Relaxed structures: FeCo2Ge

In FeCo2Ge, every Fe atom was replaced by V, Mn or Zn. Each began in the structure of FeCo2Ge, and the atoms and the lattice relaxed within its symmetry.

FeCo2Ge (Fm-3m), spin-polarized, relaxed in r2SCAN (GPAW):
{"group": "Fm-3m", "cell": {"a": 5.711}, "sites": [["Co", "8c", 0.25, 0.25, 0.25], ["Fe", "4a", 0, 0, 0], ["Ge", "4b", 0, 0, 0.5]]}

VCo2Ge (Fm-3m), spin-polarized, unstable to distortion according to a learned potential, relaxed in PBE (VASP):
{"group": "Fm-3m", "cell": {"a": 5.77}, "sites": [["Co", "8c", 0.25, 0.25, 0.25], ["Ge", "4b", 0, 0, 0.5], ["V", "4a", 0, 0, 0]]}

VCo2Ge (Fm-3m), spin-polarized, unstable to distortion according to a learned potential, relaxed in PBEsol (GPAW):
{"group": "Fm-3m", "cell": {"a": 5.704}, "sites": [["Co", "8c", 0.25, 0.25, 0.25], ["Ge", "4b", 0, 0, 0.5], ["V", "4a", 0, 0, 0]]}

ZnCo2Ge (Fm-3m), spin-polarized, relaxed in PBE (VASP):
{"group": "Fm-3m", "cell": {"a": 5.744}, "sites": [["Co", "8c", 0.25, 0.25, 0.25], ["Ge", "4b", 0, 0, 0.5], ["Zn", "4a", 0, 0, 0]]}

ZnCo2Ge (Fm-3m), spin-polarized, relaxed in PBEsol (GPAW):
{"group": "Fm-3m", "cell": {"a": 5.667}, "sites": [["Co", "8c", 0.25, 0.25, 0.25], ["Ge", "4b", 0, 0, 0.5], ["Zn", "4a", 0, 0, 0]]}

ZnCo2Ge (Fm-3m), spin-polarized, relaxed in r2SCAN (GPAW):
{"group": "Fm-3m", "cell": {"a": 5.688}, "sites": [["Co", "8c", 0.25, 0.25, 0.25], ["Ge", "4b", 0, 0, 0.5], ["Zn", "4a", 0, 0, 0]]}

ZnCo2Ge (Fm-3m), spin-polarized, relaxed in LDA (CP2K):
{"group": "Fm-3m", "cell": {"a": 5.605}, "sites": [["Co", "8c", 0.25, 0.25, 0.25], ["Ge", "4b", 0, 0, 0.5], ["Zn", "4a", 0, 0, 0]]}

ZnCo2Ge (Fm-3m), held on the lattice of FeCo2Ge, spin-polarized, relaxed in PBE (VASP):
{"group": "Fm-3m", "cell": {"a": 5.736}, "sites": [["Co", "8c", 0.25, 0.25, 0.25], ["Ge", "4b", 0, 0, 0.5], ["Zn", "4a", 0, 0, 0]]}

ZnCo2Ge (Fm-3m), held on the lattice of FeCo2Ge, spin-polarized, relaxed in PBEsol (GPAW):
{"group": "Fm-3m", "cell": {"a": 5.662}, "sites": [["Co", "8c", 0.25, 0.25, 0.25], ["Ge", "4b", 0, 0, 0.5], ["Zn", "4a", 0, 0, 0]]}
